Relaxed structures: VMnC

Films of VMnC with (100) faces were cut to different thicknesses. Each has the bulk's composition, and bare surfaces. The in-plane lattice was held at the bulk's, and all atoms relaxed.

VMnC (I-4m2), relaxed in PBEsol (VASP):
{"group": "I-4m2", "cell": {"a": 3.922, "c": 7.722}, "sites": [["C", "2b", 0, 0, 0.5], ["C", "2d", 0, 0.5, 0.75], ["Mn", "4f", 0, 0.5, 0.5077], ["V", "4e", 0, 0, 0.2484]]}

The (100) surface of VMnC (I-4m2), 3.9 Å film, relaxed in PBEsol (VASP) (doubtful):
12
Lattice="7.7235 0 0 0 3.9222 0 0 0 14.9671" pbc="T T F"
C 2.084 0 6.233
C 7.625 1.961 6.345
Mn 0.162 0 6.574
V 1.921 1.961 6.605
V 5.567 1.961 6.666
Mn 3.882 0 6.762
Mn 0.02 1.961 8.205
V 1.705 0 8.301
V 5.783 0 8.363
Mn 4.023 1.961 8.393
C 3.763 0 8.622
C 5.946 1.961 8.734

The (100) surface of VMnC (I-4m2), 5.9 Å film, relaxed in PBEsol (VASP) (doubtful):
18
Lattice="7.7235 0 0 0 3.9222 0 0 0 16.9342" pbc="T T F"
C 2.042 0 6.313
C 7.646 1.961 6.449
V 5.635 1.961 6.584
Mn 0.152 0 6.652
Mn 3.89 0 6.663
V 1.904 1.961 6.707
V 1.864 0 8.467
C 3.843 0 8.467
V 5.88 0 8.467
Mn 3.814 1.961 8.467
C 5.786 1.961 8.467
Mn 7.717 1.961 8.467
V 1.904 1.961 10.227
Mn 0.152 0 10.282
Mn 3.89 0 10.271
V 5.635 1.961 10.35
C 7.646 1.961 10.485
C 2.042 0 10.622

The (100) surface of VMnC (I-4m2), 7.9 Å film, relaxed in PBEsol (VASP) (doubtful):
24
Lattice="7.7235 0 0 0 3.9222 0 0 0 18.9013" pbc="T T F"
C 2.066 0 6.286
C 7.651 1.961 6.418
Mn 0.186 0 6.638
V 5.641 1.961 6.579
Mn 3.871 0 6.727
V 1.914 1.961 6.69
V 1.859 0 8.449
Mn 7.71 1.961 8.406
Mn 3.874 1.961 8.48
C 5.798 1.961 8.463
C 3.835 0 8.553
V 5.798 0 8.571
V 1.937 1.961 10.33
C 7.696 1.961 10.349
Mn 0.012 0 10.421
C 1.936 0 10.439
Mn 3.848 0 10.495
V 5.721 1.961 10.453
V 5.776 0 12.211
Mn 0.009 1.961 12.175
V 1.779 0 12.322
Mn 4.048 1.961 12.263
C 3.789 0 12.483
C 5.927 1.961 12.615
